Computed properties of Cd3BeS2Se2 (Cmm2)

This crystal was built from Cd3ZnS2Se2 (Cmm2; itself made from Cd3ZnS4 by substitution) by replacing Zn by Be.

The geometry is from PBEsol (420 eV cutoff) under symmetry constraints. Values from r2SCAN follow a separate relaxation.

Computing times, on virtual CPUs of a shared Intel Xeon (Granite Rapids) server
Method | k-points | One run
PBEsol | 4×4×4 | 46 s on 1 CPU
r2SCAN | 4×4×4 | 55 s on 1 CPU
One run is the wall time to compute the 8-atom cell from scratch, at fixed geometry with those k-points, plus any analysis of its bands, orbitals and charges, which differs between methods.

The formation energy's elemental references include the S8 molecule.

The crystal is orthorhombic (Cmm2). Its primitive cell in POSCAR format:
Cd3BeS2Se2
1.0
4.0627 -4.0007 0
4.0627 4.0007 0
0 0 5.6975
S Be Se Cd
2 1 2 3
Direct
0.2227 0.7773 0.2243
0.7773 0.2227 0.2243
0 0 0.0194
0.7777 0.7777 0.7786
0.2223 0.2223 0.7786
0.5 0.5 0.0035
0 0.5 0.4857
0.5 0 0.4857

Be has 2 S at 2.13 and 2 Se at 2.27 Å; Cd has 2 S at 2.53 to 2.55 and 2 Se at 2.60 to 2.61 Å.

Property | Method and value
Band gap (eV) | PBEsol gives 1.27, r2SCAN gives 1.76
Formation energy (eV/atom) | PBEsol gives −0.648, r2SCAN gives −0.817
Volume per atom (Å³) | PBEsol gives 23.15, r2SCAN gives 23.75
Mean static permittivity | r2SCAN gives 9.5
Bulk modulus (GPa) | PBEsol gives 63, r2SCAN gives 62
Harmonic-mean electron mass (m_e) | PBEsol gives 0.139, r2SCAN gives 0.170
Long-wavelength refractive index | r2SCAN gives 2.43
Shear modulus (GPa) | PBEsol gives 22, r2SCAN gives 22
Debye temperature from elasticity (K) | PBEsol gives 245, r2SCAN gives 247
Highest TO phonon at Γ (cm⁻¹) | PBEsol gives 479, r2SCAN gives 461

In PBEsol the gap is nearly direct; the valence edge is mainly Se p.

At 0 K, PBEsol finds no imaginary vibration at the zone centre.